Relaxed structures: Mg2PbGeAs4

In Mg2PbGeAs4, every As atom was replaced by P, Sb or Bi. Each began in the structure of Mg2PbGeAs4, and the atoms and the lattice relaxed within its symmetry.

Mg2PbGeAs4 (I-4), relaxed in r2SCAN (our DFT code):
{"group": "I-4", "cell": {"a": 6.047, "c": 11.764}, "sites": [["As", "8g", 0.2282, 0.7438, 0.1338], ["Ge", "2c", 0, 0.5, 0.25], ["Mg", "2a", 0, 0, 0], ["Mg", "2d", 0, 0.5, 0.75], ["Pb", "2b", 0, 0, 0.5]]}

Mg2PbGeAs4 (I-4), relaxed in SCAN+rVV10 (VASP):
{"group": "I-4", "cell": {"a": 6.017, "c": 11.708}, "sites": [["As", "8g", 0.229, 0.7444, 0.1336], ["Ge", "2c", 0, 0.5, 0.25], ["Mg", "2a", 0, 0, 0], ["Mg", "2d", 0, 0.5, 0.75], ["Pb", "2b", 0, 0, 0.5]]}

Mg2PbGeAs4 (I-4), relaxed in r2SCAN+D3(BJ) (VASP):
{"group": "I-4", "cell": {"a": 6.012, "c": 11.709}, "sites": [["As", "8g", 0.2279, 0.7455, 0.134], ["Ge", "2c", 0, 0.5, 0.25], ["Mg", "2a", 0, 0, 0], ["Mg", "2d", 0, 0.5, 0.75], ["Pb", "2b", 0, 0, 0.5]]}

Mg2PbGeAs4 (I-4), relaxed in r2SCAN0+SOC (our DFT code):
{"group": "I-4", "cell": {"a": 6.016, "c": 11.637}, "sites": [["As", "8g", 0.2298, 0.741, 0.1332], ["Ge", "2c", 0, 0.5, 0.25], ["Mg", "2a", 0, 0, 0], ["Mg", "2d", 0, 0.5, 0.75], ["Pb", "2b", 0, 0, 0.5]]}

Mg2PbGeAs4 (I-4), relaxed in BLYP (SIESTA):
{"group": "I-4", "cell": {"a": 6.216, "c": 12.294}, "sites": [["As", "8g", 0.2286, 0.7501, 0.1335], ["Ge", "2c", 0, 0.5, 0.25], ["Mg", "2a", 0, 0, 0], ["Mg", "2d", 0, 0.5, 0.75], ["Pb", "2b", 0, 0, 0.5]]}

Mg2PbGeP4 (I-4), relaxed in BLYP (SIESTA):
{"group": "I-4", "cell": {"a": 5.995, "c": 11.784}, "sites": [["Ge", "2c", 0, 0.5, 0.25], ["Mg", "2a", 0, 0, 0], ["Mg", "2d", 0, 0.5, 0.75], ["P", "8g", 0.2268, 0.7466, 0.1343], ["Pb", "2b", 0, 0, 0.5]]}

Mg2PbGeSb4 (I-4), relaxed in PBEsol (our DFT code):
{"group": "I-4", "cell": {"a": 6.495, "c": 12.695}, "sites": [["Ge", "2c", 0, 0.5, 0.25], ["Mg", "2a", 0, 0, 0], ["Mg", "2d", 0, 0.5, 0.75], ["Pb", "2b", 0, 0, 0.5], ["Sb", "8g", 0.2308, 0.745, 0.1326]]}

Mg2PbGeSb4 (I-4), relaxed in HSE06 (our DFT code):
{"group": "I-4", "cell": {"a": 6.512, "c": 12.723}, "sites": [["Ge", "2c", 0, 0.5, 0.25], ["Mg", "2a", 0, 0, 0], ["Mg", "2d", 0, 0.5, 0.75], ["Pb", "2b", 0, 0, 0.5], ["Sb", "8g", 0.2314, 0.7435, 0.1324]]}

Mg2PbGeSb4 (I-4), relaxed in r2SCAN0+SOC (our DFT code):
{"group": "I-4", "cell": {"a": 6.477, "c": 12.628}, "sites": [["Ge", "2c", 0, 0.5, 0.25], ["Mg", "2a", 0, 0, 0], ["Mg", "2d", 0, 0.5, 0.75], ["Pb", "2b", 0, 0, 0.5], ["Sb", "8g", 0.232, 0.7423, 0.1321]]}

Mg2PbGeSb4 (I-4), relaxed in BLYP (SIESTA):
{"group": "I-4", "cell": {"a": 6.711, "c": 13.321}, "sites": [["Ge", "2c", 0, 0.5, 0.25], ["Mg", "2a", 0, 0, 0], ["Mg", "2d", 0, 0.5, 0.75], ["Pb", "2b", 0, 0, 0.5], ["Sb", "8g", 0.2311, 0.7502, 0.1324]]}

Mg2PbGeBi4 (I-4), relaxed in PBEsol (our DFT code):
{"group": "I-4", "cell": {"a": 6.67, "c": 13.088}, "sites": [["Bi", "8g", 0.2314, 0.7479, 0.1323], ["Ge", "2c", 0, 0.5, 0.25], ["Mg", "2a", 0, 0, 0], ["Mg", "2d", 0, 0.5, 0.75], ["Pb", "2b", 0, 0, 0.5]]}

Mg2PbGeBi4 (I-4), relaxed in SCAN+rVV10 (VASP):
{"group": "I-4", "cell": {"a": 6.629, "c": 13.033}, "sites": [["Bi", "8g", 0.232, 0.7478, 0.1321], ["Ge", "2c", 0, 0.5, 0.25], ["Mg", "2a", 0, 0, 0], ["Mg", "2d", 0, 0.5, 0.75], ["Pb", "2b", 0, 0, 0.5]]}

Mg2PbGeBi4 (I-4), relaxed in r2SCAN+D3(BJ) (VASP):
{"group": "I-4", "cell": {"a": 6.649, "c": 13.1}, "sites": [["Bi", "8g", 0.2317, 0.7492, 0.1321], ["Ge", "2c", 0, 0.5, 0.25], ["Mg", "2a", 0, 0, 0], ["Mg", "2d", 0, 0.5, 0.75], ["Pb", "2b", 0, 0, 0.5]]}

Mg2PbGeBi4 (I-4), relaxed in HSE06 (our DFT code):
{"group": "I-4", "cell": {"a": 6.685, "c": 13.121}, "sites": [["Bi", "8g", 0.2319, 0.7468, 0.1321], ["Ge", "2c", 0, 0.5, 0.25], ["Mg", "2a", 0, 0, 0], ["Mg", "2d", 0, 0.5, 0.75], ["Pb", "2b", 0, 0, 0.5]]}

Mg2PbGeBi4 (I-4), relaxed in BLYP (SIESTA):
{"group": "I-4", "cell": {"a": 6.907, "c": 13.734}, "sites": [["Bi", "8g", 0.2323, 0.7521, 0.1319], ["Ge", "2c", 0, 0.5, 0.25], ["Mg", "2a", 0, 0, 0], ["Mg", "2d", 0, 0.5, 0.75], ["Pb", "2b", 0, 0, 0.5]]}

Mg2PbGeP4 (I-4), held on the lattice of Mg2PbGeAs4, relaxed in r2SCAN (our DFT code):
{"group": "I-4", "cell": {"a": 6.047, "c": 11.763}, "sites": [["Ge", "2c", 0, 0.5, 0.25], ["Mg", "2a", 0, 0, 0], ["Mg", "2d", 0, 0.5, 0.75], ["P", "8g", 0.2265, 0.7363, 0.1344], ["Pb", "2b", 0, 0, 0.5]]}

Mg2PbGeP4 (I-4), held on the lattice of Mg2PbGeAs4, relaxed in PBEsol (our DFT code):
{"group": "I-4", "cell": {"a": 6.042, "c": 11.724}, "sites": [["Ge", "2c", 0, 0.5, 0.25], ["Mg", "2a", 0, 0, 0], ["Mg", "2d", 0, 0.5, 0.75], ["P", "8g", 0.227, 0.7362, 0.1344], ["Pb", "2b", 0, 0, 0.5]]}

Mg2PbGeP4 (I-4), held on the lattice of Mg2PbGeAs4, relaxed in HSE06 (our DFT code):
{"group": "I-4", "cell": {"a": 6.051, "c": 11.74}, "sites": [["Ge", "2c", 0, 0.5, 0.25], ["Mg", "2a", 0, 0, 0], ["Mg", "2d", 0, 0.5, 0.75], ["P", "8g", 0.228, 0.7344, 0.1339], ["Pb", "2b", 0, 0, 0.5]]}

Mg2PbGeP4 (I-4), held on the lattice of Mg2PbGeAs4, relaxed in BLYP (SIESTA):
{"group": "I-4", "cell": {"a": 6.216, "c": 12.296}, "sites": [["Ge", "2c", 0, 0.5, 0.25], ["Mg", "2a", 0, 0, 0], ["Mg", "2d", 0, 0.5, 0.75], ["P", "8g", 0.2263, 0.7444, 0.1344], ["Pb", "2b", 0, 0, 0.5]]}
